Relaxed structures: GeSi5

In GeSi5, one Ge atom in 4 was replaced by As, Sn or Sb. All runs used one cell of 24 atoms, in which the atoms and the lattice relaxed.

GeSi5 (P-1), relaxed in PBE (VASP):
{"group": "P-1", "cell": {"a": 3.899, "b": 6.754, "c": 10.295, "alpha": 109.15, "beta": 100.91, "gamma": 90.0}, "sites": [["Ge", "2i", 0.4352, 0.435, 0.8706], ["Si", "2i", 0.0626, 0.0623, 0.1251], ["Si", "2i", 0.1059, 0.4336, 0.2114], ["Si", "2i", 0.2294, 0.5613, 0.4587], ["Si", "2i", 0.27, 0.9353, 0.54], ["Si", "2i", 0.3945, 0.0559, 0.7891]]}

As substituting for Ge in GeSi5 (P-1), 1 in 4, relaxed in PBE (VASP):
24
Lattice="-2.2445 3.88 6.3581 2.2349 3.9127 -6.3814 -10.0847 1.9607 -0.0072" pbc="T T T"
Si -6.723 5.868 -5.987
Si -3.382 3.9 -3.598
Si -6.681 5.875 -3.635
Ge -7.761 3.917 -2.761
Si -1.187 3.944 -2.762
Si -4.468 5.853 -2.805
Ge -7.805 7.81 -2.783
Si -4.501 1.952 -0.421
Si -1.113 3.888 -0.402
Si -4.512 5.851 -0.429
Si -7.841 7.804 -0.374
Si -7.849 3.907 -0.35
Si -2.261 1.955 0.343
Si -2.256 5.853 0.283
Si -5.597 3.9 0.395
Si -8.962 5.86 0.381
Si -5.6 7.801 0.387
Ge -2.258 1.941 2.75
Si -8.93 5.834 2.731
As -2.293 5.83 2.748
Si -5.631 3.9 2.772
Si -3.436 3.849 3.615
Si -6.729 5.846 3.564
Si -3.354 3.9 5.971

Sn substituting for Ge in GeSi5 (P-1), 1 in 4, relaxed in PBE (VASP):
24
Lattice="-2.2683 3.9258 6.413 2.2675 3.9254 -6.4131 -10.1751 1.9639 0.0108" pbc="T T T"
Si -3.426 3.943 -3.596
Si -6.742 5.904 -3.635
Si -4.546 5.902 -2.827
Ge -7.881 7.853 -2.779
Ge -7.744 3.921 -2.733
Si -1.229 4.007 -2.748
Si -4.537 1.963 -0.41
Si -1.137 3.929 -0.401
Si -4.555 5.89 -0.438
Si -1.136 7.85 -0.399
Si -7.902 7.852 -0.35
Si -7.882 3.926 -0.323
Si -2.283 5.89 0.255
Si -9.047 1.96 0.404
Si -2.279 1.963 0.359
Si -5.628 3.926 0.44
Si -9.042 5.892 0.408
Si -5.642 7.853 0.42
Ge -2.307 1.963 2.791
Si -5.661 3.911 2.828
Si -8.977 5.87 2.79
Sn -2.287 5.89 2.794
Si -6.762 5.877 3.607
Si -3.479 3.847 3.672

Sb substituting for Ge in GeSi5 (P-1), 1 in 4, relaxed in PBE (VASP):
24
Lattice="-2.2598 3.9031 6.3977 2.248 3.9368 -6.4226 -10.1442 1.9753 -0.0058" pbc="T T T"
Si -6.763 5.903 -6.028
Si -6.722 5.928 -3.667
Si -3.437 3.942 -3.624
Si -4.526 5.902 -2.84
Ge -7.855 7.863 -2.796
Ge -7.684 3.937 -2.73
Si -1.258 4.057 -2.746
Si -4.563 5.888 -0.46
Si -4.529 1.967 -0.425
Si -1.122 3.91 -0.404
Si -7.888 7.852 -0.375
Si -7.878 3.931 -0.321
Si -2.282 5.888 0.175
Si -2.281 1.968 0.341
Si -5.618 3.926 0.412
Si -9.013 5.898 0.386
Si -5.634 7.851 0.388
Si -8.953 5.852 2.75
Ge -2.269 1.953 2.763
Si -5.672 3.911 2.794
Sb -2.292 5.87 2.768
Si -6.751 5.874 3.587
Si -3.504 3.787 3.673
Si -3.376 3.926 6.011
